Orthorhombic Mo6Ag from first principles

The starting structure is that of Mo (Im-3m), with 1/7 of the Mo replaced by Ag in one ordered arrangement.

Method
Structure relaxed by r2SCAN in a DFT program. Also run on that structure: the hybrid HSE06. Relaxed separately: PBEsol and the machine-learned potential PET-OMAD-S.

Computing times, on virtual CPUs of a shared AMD EPYC server
Method | k-points | One run
r2SCAN | 13×13×13 | 2.1 min on 2 CPUs
PBEsol | 13×13×13 | 1.8 min on 1 CPU
r2SCAN+SOC | 13×13×13 | 1.9 min on 6 CPUs
HSE06 | 12×12×12 | 69 s on 16 CPUs
HSE12s | 12×12×12 | 67 s on 16 CPUs
PET-OMAD-S | n/a | under 1 s on 1 CPU
One run is the wall time to compute the 7-atom cell from scratch, at fixed geometry with those k-points, plus any analysis of its bands, orbitals and charges, which differs between methods.

HSE06 tends to make a metal's bands too wide and its moments too large, so a GGA is often nearer to measurement. The density of states is a broadened average over interpolated bands, and can be 20% or more from the value at the Fermi level itself.

Structure
Orthorhombic, Fmmm (No. 69), with a = 3.158 Å, b = 4.413 Å, c = 31.828 Å
Mo 8i (0, 0, 0.1445), 8i (0, 0, 0.2852), 8i (0, 0, 0.4243)
Ag 4a (0, 0, 0)

Properties
Property | Method and value
Formation energy (eV/atom) | r2SCAN gives 0.146, PBEsol gives 0.127, PET-OMAD-S gives 0.127
Volume per atom (Å³) | r2SCAN gives 15.84, PBEsol gives 15.51, PET-OMAD-S gives 15.50
Bulk modulus (GPa) | PET-OMAD-S gives 229
Density of states at E_F (states/eV per atom) | r2SCAN gives 0.58, HSE06 gives 0.47, PBEsol gives 0.61
Highest phonon at Γ (cm⁻¹) | PBEsol gives 263, PET-OMAD-S gives 254

It has no band gap in r2SCAN, and the states at the Fermi level are mainly Mo d. It has none in HSE06 or HSE12s either.

Stability
At 0 K, PBEsol finds almost no stiffness against one strain. In r2SCAN it is unstable against its elements.